Relaxed structures: Pt2Al3

In Pt2Al3, one Pt atom in 18 was replaced by Ru or Ta. All runs used one cell of 45 atoms, in which the atoms and the lattice relaxed.

Ru substituting for Pt in Pt2Al3 (P-3m1), 1 in 18, relaxed in r2SCAN:
{"group": "R3m", "cell": {"a": 12.615, "c": 15.593}, "sites": [["Al", "3a", 0, 0, 0.1003], ["Al", "3a", 0, 0, 0.4373], ["Al", "3a", 0, 0, 0.7731], ["Al", "9b", 0.1097, 0.2194, 0.8947], ["Al", "9b", 0.1106, 0.5553, 0.2215], ["Al", "9b", 0.1109, 0.2218, 0.2208], ["Al", "9b", 0.2147, 0.1074, 0.0061], ["Al", "9b", 0.2221, 0.111, 0.3397], ["Al", "9b", 0.2221, 0.1111, 0.6733], ["Al", "18c", 0.0003, 0.3321, 0.7711], ["Pt", "3a", 0, 0, 0.2761], ["Pt", "3a", 0, 0, 0.612], ["Pt", "9b", 0.221, 0.442, 0.8339], ["Pt", "9b", 0.2217, 0.4434, 0.4996], ["Pt", "9b", 0.2218, 0.1109, 0.4997], ["Pt", "18c", 0.0012, 0.3336, 0.2778], ["Ru", "3a", 0, 0, 0.9395]]}

Ru substituting for Pt in Pt2Al3 (P-3m1), 1 in 18, relaxed in PBEsol:
{"group": "R3m", "cell": {"a": 12.594, "c": 15.574}, "sites": [["Al", "3a", 0, 0, 0.1003], ["Al", "3a", 0, 0, 0.437], ["Al", "3a", 0, 0, 0.773], ["Al", "9b", 0.1097, 0.2194, 0.8946], ["Al", "9b", 0.1106, 0.5553, 0.2215], ["Al", "9b", 0.1109, 0.2218, 0.2207], ["Al", "9b", 0.2149, 0.1074, 0.0063], ["Al", "9b", 0.2221, 0.111, 0.6735], ["Al", "9b", 0.2221, 0.1111, 0.3399], ["Al", "18c", 0.0004, 0.3321, 0.7709], ["Pt", "3a", 0, 0, 0.2755], ["Pt", "3a", 0, 0, 0.6114], ["Pt", "9b", 0.221, 0.4419, 0.8345], ["Pt", "9b", 0.2217, 0.4434, 0.5002], ["Pt", "9b", 0.2218, 0.1109, 0.5002], ["Pt", "18c", 0.0012, 0.3336, 0.2773], ["Ru", "3a", 0, 0, 0.9393]]}

Ru substituting for Pt in Pt2Al3 (P-3m1), 1 in 18, relaxed in HSE06:
{"group": "R3m", "cell": {"a": 12.614, "c": 15.555}, "sites": [["Al", "3a", 0, 0, 0.1001], ["Al", "3a", 0, 0, 0.4368], ["Al", "3a", 0, 0, 0.7733], ["Al", "9b", 0.1094, 0.2188, 0.8954], ["Al", "9b", 0.1105, 0.5553, 0.2213], ["Al", "9b", 0.1109, 0.2217, 0.2206], ["Al", "9b", 0.2141, 0.107, 0.0064], ["Al", "9b", 0.2221, 0.111, 0.6736], ["Al", "9b", 0.2222, 0.1111, 0.3401], ["Al", "18c", 0.0005, 0.332, 0.7706], ["Pt", "3a", 0, 0, 0.275], ["Pt", "3a", 0, 0, 0.6112], ["Pt", "9b", 0.2208, 0.4417, 0.8349], ["Pt", "9b", 0.2216, 0.4432, 0.5005], ["Pt", "9b", 0.2217, 0.1108, 0.5006], ["Pt", "18c", 0.0013, 0.3335, 0.2768], ["Ru", "3a", 0, 0, 0.9393]]}

Ru substituting for Pt in Pt2Al3 (P-3m1), 1 in 18, relaxed in HISS:
{"group": "R3m", "cell": {"a": 12.584, "c": 15.499}, "sites": [["Al", "3a", 0, 0, 0.1], ["Al", "3a", 0, 0, 0.4367], ["Al", "3a", 0, 0, 0.7733], ["Al", "9b", 0.1093, 0.2185, 0.8956], ["Al", "9b", 0.1105, 0.5553, 0.2212], ["Al", "9b", 0.1109, 0.2217, 0.2205], ["Al", "9b", 0.2138, 0.1069, 0.0065], ["Al", "9b", 0.222, 0.111, 0.6737], ["Al", "9b", 0.2222, 0.4444, 0.0069], ["Al", "18c", 0.0005, 0.332, 0.7705], ["Pt", "3a", 0, 0, 0.2747], ["Pt", "3a", 0, 0, 0.6107], ["Pt", "9b", 0.2208, 0.4416, 0.8353], ["Pt", "9b", 0.2216, 0.4432, 0.5009], ["Pt", "9b", 0.2217, 0.1108, 0.501], ["Pt", "18c", 0.0013, 0.3335, 0.2763], ["Ru", "3a", 0, 0, 0.9392]]}

Ta substituting for Pt in Pt2Al3 (P-3m1), 1 in 18, relaxed in r2SCAN:
{"group": "R3m", "cell": {"a": 12.686, "c": 15.652}, "sites": [["Al", "3a", 0, 0, 0.0995], ["Al", "3a", 0, 0, 0.4368], ["Al", "3a", 0, 0, 0.7635], ["Al", "9b", 0.0997, 0.5498, 0.5518], ["Al", "9b", 0.1102, 0.5551, 0.2207], ["Al", "9b", 0.1107, 0.5553, 0.8886], ["Al", "9b", 0.2197, 0.4394, 0.6769], ["Al", "9b", 0.2214, 0.1107, 0.3402], ["Al", "9b", 0.2217, 0.4434, 0.3401], ["Al", "18c", 0.0011, 0.3307, 0.4396], ["Pt", "3a", 0, 0, 0.2762], ["Pt", "3a", 0, 0, 0.6093], ["Pt", "9b", 0.2187, 0.1093, 0.8353], ["Pt", "9b", 0.2213, 0.1107, 0.4998], ["Pt", "9b", 0.2214, 0.1107, 0.1688], ["Pt", "18c", 0.0021, 0.3345, 0.2799], ["Ta", "3a", 0, 0, 0.9304]]}

Ta substituting for Pt in Pt2Al3 (P-3m1), 1 in 18, relaxed in PBEsol:
{"group": "R3m", "cell": {"a": 12.664, "c": 15.629}, "sites": [["Al", "3a", 0, 0, 0.0999], ["Al", "3a", 0, 0, 0.4366], ["Al", "3a", 0, 0, 0.7639], ["Al", "9b", 0.1008, 0.5504, 0.5517], ["Al", "9b", 0.1102, 0.5551, 0.2208], ["Al", "9b", 0.1106, 0.5553, 0.8887], ["Al", "9b", 0.2199, 0.4397, 0.6768], ["Al", "9b", 0.2215, 0.1108, 0.3404], ["Al", "9b", 0.2217, 0.4435, 0.3403], ["Al", "18c", 0.001, 0.3309, 0.4393], ["Pt", "3a", 0, 0, 0.2756], ["Pt", "3a", 0, 0, 0.6089], ["Pt", "9b", 0.2191, 0.1096, 0.8356], ["Pt", "9b", 0.2213, 0.1106, 0.5004], ["Pt", "9b", 0.2215, 0.1107, 0.1694], ["Pt", "18c", 0.0019, 0.3344, 0.2792], ["Ta", "3a", 0, 0, 0.9311]]}

Ta substituting for Pt in Pt2Al3 (P-3m1), 1 in 18, relaxed in HSE06:
{"group": "R3m", "cell": {"a": 12.698, "c": 15.597}, "sites": [["Al", "3a", 0, 0, 0.0988], ["Al", "3a", 0, 0, 0.4365], ["Al", "3a", 0, 0, 0.7621], ["Al", "9b", 0.0983, 0.5492, 0.5504], ["Al", "9b", 0.1102, 0.5551, 0.2203], ["Al", "9b", 0.1108, 0.5554, 0.8889], ["Al", "9b", 0.2188, 0.4375, 0.6778], ["Al", "9b", 0.2216, 0.4432, 0.3406], ["Al", "9b", 0.2216, 0.1108, 0.3407], ["Al", "18c", 0.0012, 0.33, 0.4393], ["Pt", "3a", 0, 0, 0.2755], ["Pt", "3a", 0, 0, 0.6082], ["Pt", "9b", 0.2166, 0.1083, 0.8376], ["Pt", "9b", 0.2205, 0.1103, 0.1699], ["Pt", "9b", 0.2214, 0.1107, 0.501], ["Pt", "18c", 0.0022, 0.3346, 0.2788], ["Ta", "3a", 0, 0, 0.929]]}

Ta substituting for Pt in Pt2Al3 (P-3m1), 1 in 18, relaxed in HISS:
{"group": "R3m", "cell": {"a": 12.689, "c": 15.503}, "sites": [["Al", "3a", 0, 0, 0.2389], ["Al", "3a", 0, 0, 0.5636], ["Al", "3a", 0, 0, 0.9009], ["Al", "9b", 0.1003, 0.5501, 0.6549], ["Al", "9b", 0.1097, 0.5549, 0.9924], ["Al", "9b", 0.1108, 0.2215, 0.6594], ["Al", "9b", 0.2151, 0.4302, 0.7833], ["Al", "9b", 0.2219, 0.4437, 0.1137], ["Al", "9b", 0.2222, 0.4444, 0.4447], ["Al", "18c", 0.0053, 0.3375, 0.2274], ["Pt", "3a", 0, 0, 0.3922], ["Pt", "3a", 0, 0, 0.7249], ["Pt", "9b", 0.1072, 0.2145, 0.1604], ["Pt", "9b", 0.11, 0.22, 0.8298], ["Pt", "9b", 0.1105, 0.2211, 0.4986], ["Pt", "18c", 0.0012, 0.3318, 0.3885], ["Ta", "3a", 0, 0, 0.0723]]}
